Relaxed structures: CaN2

In CaN2, one Ca atom in 8 was replaced by Sr, Hf or Ta. All runs used one cell of 24 atoms, in which the atoms and the lattice relaxed.

Sr substituting for Ca in CaN2 (I4/mmm), 1 in 8, relaxed in PBEsol (VASP):
{"group": "I4/mmm", "cell": {"a": 7.16, "c": 11.912}, "sites": [["Ca", "2b", 0, 0, 0.5], ["Ca", "4c", 0, 0.5, 0], ["Ca", "8f", 0.25, 0.25, 0.25], ["N", "4e", 0, 0, 0.2032], ["N", "4e", 0, 0, 0.3078], ["N", "8g", 0, 0.5, 0.1973], ["N", "16m", 0.2445, 0.2445, 0.4473], ["Sr", "2a", 0, 0, 0]]}

Hf substituting for Ca in CaN2 (I4/mmm), 1 in 8, relaxed in PBEsol (VASP):
24
Lattice="-7.0838 0.1455 0.0036 -0.1455 7.0842 0.0038 3.6177 -3.618 -5.8466" pbc="T T T"
Hf 3.529 -3.538 -5.836
Ca 0.146 -0.156 -5.83
Ca -3.496 0.199 -5.824
Ca -0.208 3.487 -5.824
N 1.931 -1.941 -5.179
N -1.907 -1.74 -5.203
N 1.731 1.898 -5.203
N -3.562 3.553 -3.653
N -3.57 0.159 -3.532
N -0.168 3.561 -3.532
N 0.062 -0.072 -3.435
Ca -1.766 -1.711 -2.909
Ca -1.787 1.778 -2.882
Ca 1.702 1.757 -2.909
Ca -5.411 5.402 -2.887
N -3.547 3.538 -2.386
N -3.634 0.1 -2.273
N -0.109 3.625 -2.273
N 0.037 -0.046 -2.167
N -1.691 1.682 -0.604
N -5.526 1.873 -0.609
N -1.882 5.518 -0.608
N -5.024 5.016 -0.005
N -5.915 5.906 0.003

Ta substituting for Ca in CaN2 (I4/mmm), 1 in 8, relaxed in PBEsol (VASP):
24
Lattice="-7.1959 0.0009 -0.0009 -0.0009 7.0424 -0.0183 3.5977 -3.5064 -5.8584" pbc="T T T"
Ca 0.308 0.016 -5.867
N -1.436 1.419 -5.595
N -2.418 2.172 -5.61
N 1.826 -1.959 -5.446
N 1.899 2.113 -5.006
N -3.289 3.919 -3.777
N -0.214 3.638 -3.581
N -3.627 -0.038 -3.547
N 0.058 -0.024 -3.307
Ca 1.804 -1.883 -3.191
Ca -1.882 1.833 -3.144
Ca -5.478 1.704 -2.739
Ca -1.797 5.42 -2.691
N -3.541 3.559 -2.575
N -3.811 -0.1 -2.302
N -0.03 3.576 -2.336
N 0.31 -0.384 -2.104
N -1.698 1.422 -0.876
N -1.774 5.495 -0.436
N -6.015 1.367 -0.272
N -5.034 2.119 -0.286
Ca -3.782 0.001 -0.003
Ta -0.254 0 -0.003
Ca -7.127 3.522 -0.013
